AgCu2MnSe4 (Ama2)

This crystal was derived from AgCu2MnSe4 (I-42m) by rearranging the Cu and Ag atoms into a pattern of space group Ama2.

Method
The geometry is from r2SCAN (VASP, 500 eV cutoff) under symmetry constraints. Values from PBEsol (Quantum ESPRESSO) and the machine-learned potential MACE-MPA-0 follow a separate relaxation.

Computing times, on virtual CPUs of a shared Intel Xeon server
Method | k-points | One run
r2SCAN (VASP) | 5×5×4 | not given
r2SCAN (GPAW) | 5×5×4 | 12 min on 8 CPUs
PBEsol (Quantum ESPRESSO) | 5×5×4 | not given
OFR2 (VASP) | 5×5×4 | not given
HSE06 (VASP) | 3×3×2 | not given
MACE-MPA-0 | n/a | under 1 s on 1 CPU
PBEsol+DMFT (w2dynamics) | 6×6×4 | not given
One run is the wall time to compute the 16-atom cell from scratch, at fixed geometry with those k-points, plus any analysis of its bands, orbitals and charges, which differs between methods. DMFT's k-points and times are for primitive cells, which can have fewer atoms, and one run covers its bands and all the iterations of its loop.

r2SCAN tends to overstate a metal's moments. The formation energy's elemental references include antiferromagnetic fcc Mn. The spins were started parallel, and another order may lie lower. The k-mesh alone can make changes of about 3% in the density of states, so its trend here is hardly resolved.

Properties
Formation energy (eV/atom): r2SCAN gives −0.303, PBEsol gives −0.140, MACE-MPA-0 gives −0.217
Spin moment per atom (μB): r2SCAN gives 0.28, PBEsol gives 0.27
Volume per atom (Å³): r2SCAN gives 22.30, PBEsol gives 21.07, MACE-MPA-0 gives 23.15
Bulk modulus (GPa): MACE-MPA-0 gives 55

It has no band gap in r2SCAN, and the states at the Fermi level are mainly Se p and Cu d. Dynamical mean-field theory (PBEsol+DMFT in w2dynamics; U = 9.4 eV and J = 0.98 eV on Cu d; U = 6 eV and J = 0.76 eV on Mn d; a static U of 3 eV on Se p) describes the paramagnet at 600 K. Such results depend on U and J, and some true Mott insulators stay metals. The paramagnet is a metal whose carriers scatter off the localised d electrons of Mn, so no mass enhancement is given. It has unscreened d moments of up to 3.7 μB.

Stability
At 0 K, MACE-MPA-0 finds no imaginary vibration at the zone centre. In r2SCAN another ordering, of space group Fmm2, lies 13 meV/atom lower.

Structure
The crystal is orthorhombic, Ama2 (No. 40), with a = 7.932 Å, b = 8.012 Å, c = 11.227 Å. Its sites are Mn 4b (1/4, 0.240, 0.2517); Cu 4a (0, 0, 0.0035), 4b (1/4, 0.249, 0.7485); Ag 4a (0, 0, 0.4937); Se 8c (0.003, 0.231, 0.8684), 4b (3/4, 0.007, 0.1246), 4b (1/4, 0.495, 0.1411).